Computed properties of BaRhSbO6 (P312)

The starting structure is a calculated one from the Alexandria database (agm005094391).

Method
Our DFT code relaxed the cell in r2SCAN, with our DFT code's soft PAW datasets, plane waves to 500 eV, Gaussian smearing of 0.02 eV. A copy was also relaxed with PBEsol (our DFT code) and the machine-learned potential SevenNet-l3i5.

Computing times, on virtual CPUs of a shared AMD EPYC server
Method | k-points | One run
r2SCAN (our DFT code) | 5×5×4 | 80 s on 1 CPU
r2SCAN (VASP) | 5×5×4 | not given
PBEsol (our DFT code) | 5×5×4 | 46 s on 1 CPU
r2SCAN+rVV10 (VASP) | 5×5×4 | not given
TASK (VASP) | 5×5×4 | not given
TPSSh (VASP) | 3×3×3 | not given
HSE06 (VASP) | 3×3×3 | not given
SevenNet-l3i5 | n/a | under 1 s on 1 CPU
PBEsol+DMFT (w2dynamics) | 8×8×6 | not given
One run is the wall time to compute the 9-atom cell from scratch, at fixed geometry with those k-points, plus any analysis of its bands, orbitals and charges, which differs between methods. DMFT's k-points and times are for primitive cells, which can have fewer atoms, and one run covers its bands and all the iterations of its loop.

r2SCAN often misses the gap of magnetic compounds like this one. Bulk BaRhSbO6 was computed with parallel spins. At its relaxed geometry under PBEsol, the lower of two antiparallel starts ends within 15 meV per magnetic atom, so the true order is left open.

Structure
The crystal is trigonal (P312). Its primitive cell in POSCAR format:
BaRhSbO6
1.0
2.6348 -4.5636 0
2.6348 4.5636 0
0 0 5.7712
O Rh Sb Ba
6 1 1 1
Direct
0.6143 0.005 0.3066
0.995 0.6092 0.3066
0.3908 0.3857 0.3066
0.6143 0.6092 0.6934
0.995 0.3857 0.6934
0.3908 0.005 0.6934
0.6667 0.3333 0.5
0.3333 0.6667 0.5
0 0 0

Ba has 6 O at 2.70 Å; Sb has 6 O at 1.99 Å; Rh has 6 O at 1.96 Å.

Properties
Property | Method and value
Formation energy (eV/atom) | r2SCAN gives −1.666, PBEsol gives −1.559, SevenNet-l3i5 gives −1.499
Bulk modulus (GPa) | PBEsol gives 93, SevenNet-l3i5 gives 80
Shear modulus (GPa) | PBEsol gives 36, SevenNet-l3i5 gives 33

Stability
At 0 K, PBEsol finds no imaginary vibration at the zone centre.